Relaxed structures: CaGe2

In CaGe2, a fraction x of the Ge atoms was replaced by Si. Every composition used one cell of 9 atoms with 6 of these sites, and the atoms and the lattice relaxed.

CaSiGe (P3m1), relaxed in PBE (GPAW):
{"group": "P3m1", "cell": {"a": 3.971, "c": 4.991}, "sites": [["Ca", "1a", 0, 0, 0.9958], ["Ge", "1b", "1/3", "2/3", 0.4049], ["Si", "1c", "2/3", "1/3", 0.5993]]}
